Relaxed structures: IrPtSi2

In IrPtSi2, one Si atom in 16 (6-fold site) was replaced by As, In or Sb. All runs used one cell of 32 atoms, in which the atoms and the lattice relaxed.

As substituting for Si (6-fold site) in IrPtSi2 (P21/m), 1 in 16, relaxed in PBEsol:
32
Lattice="-5.389 0 5.9854 5.45 0 6.043 5.4195 7.1689 0.0288" pbc="T T T"
Si 3.624 4.493 0.495
Pt 5.417 6.208 1.188
Ir 2.733 2.724 1.818
As 1.055 0.896 2.496
Si -1.061 2.704 3.529
Si 4.405 2.696 3.537
Si 4.358 6.257 3.557
Ir -2.692 0.896 4.198
Ir 2.739 0.896 4.239
Ir 2.727 4.472 4.218
Pt -0.002 0.896 4.843
Pt 0.023 4.456 4.802
Pt 5.443 4.505 4.83
Si 1.841 6.266 5.535
Si 1.842 2.687 5.555
Si 7.262 6.274 5.583
Si -1.782 0.896 6.501
Si 3.651 0.896 6.516
Si 3.655 4.469 6.509
Pt 0.046 2.668 7.218
Pt 5.447 2.754 7.202
Pt 5.466 6.293 7.246
Ir 2.754 2.682 7.843
Ir 2.763 6.237 7.832
Ir 8.174 6.28 7.872
Si 1.095 0.896 8.528
Si 1.085 4.461 8.518
Si 6.505 4.5 8.547
Si 4.436 6.265 9.551
Ir 2.758 4.489 10.232
Pt 0.049 0.896 10.831
Si 1.872 2.695 11.549

In substituting for Si (6-fold site) in IrPtSi2 (P21/m), 1 in 16, relaxed in PBEsol:
32
Lattice="-5.423 0 6.0798 5.4975 0 6.1503 5.4602 7.0684 0.0352" pbc="T T T"
Si 3.655 4.447 0.42
Pt 5.44 6.006 1.158
Ir 2.79 2.782 1.808
In 1.024 0.884 2.519
Si -1.062 2.646 3.561
Si 4.433 2.632 3.569
Si 4.398 6.189 3.596
Ir -2.722 0.884 4.295
Ir 2.753 4.363 4.297
Ir 2.801 0.884 4.439
Pt 0.031 4.389 4.833
Pt 5.491 4.447 4.868
Pt -0.026 0.884 4.993
Si 1.858 6.155 5.646
Si 1.837 2.632 5.693
Si 7.297 6.204 5.728
Si 3.692 4.388 6.535
Si -1.821 0.884 6.643
Si 3.722 0.884 6.676
Pt 5.477 2.83 7.273
Pt 0.072 2.645 7.374
Pt 5.532 6.191 7.409
Ir 2.827 6.053 7.923
Ir 2.787 2.696 7.992
Ir 8.247 6.139 8.027
Si 1.162 0.884 8.682
Si 1.088 4.418 8.701
Si 6.548 4.418 8.736
Si 4.47 6.204 9.684
Ir 2.79 4.473 10.412
Pt 0.071 0.884 10.993
Si 1.895 2.68 11.762

Sb substituting for Si (6-fold site) in IrPtSi2 (P21/m), 1 in 16, relaxed in PBEsol:
32
Lattice="-5.4065 0 6.01 5.4722 0 6.0719 5.4393 7.206 0.0309" pbc="T T T"
Si 3.634 4.527 0.468
Pt 5.431 6.154 1.142
Ir 2.771 2.782 1.809
Sb 1.012 0.901 2.474
Si -1.102 2.725 3.572
Si 4.431 2.703 3.552
Si 4.337 6.282 3.603
Ir -2.709 0.901 4.229
Ir 2.739 4.466 4.234
Ir 2.776 0.901 4.327
Pt 0.029 4.463 4.801
Pt 5.468 4.545 4.832
Pt -0.017 0.901 4.911
Si 1.853 6.279 5.543
Si 1.851 2.696 5.598
Si 7.29 6.311 5.629
Si 3.667 4.481 6.509
Si -1.799 0.901 6.555
Si 3.677 0.901 6.578
Pt 5.464 2.854 7.183
Pt 0.063 2.674 7.258
Pt 5.502 6.333 7.289
Ir 2.773 2.711 7.893
Ir 2.804 6.225 7.85
Ir 8.213 6.297 7.924
Si 1.126 0.901 8.564
Si 1.089 4.475 8.56
Si 6.528 4.532 8.591
Si 4.464 6.304 9.593
Ir 2.772 4.541 10.275
Pt 0.056 0.901 10.875
Si 1.885 2.728 11.584
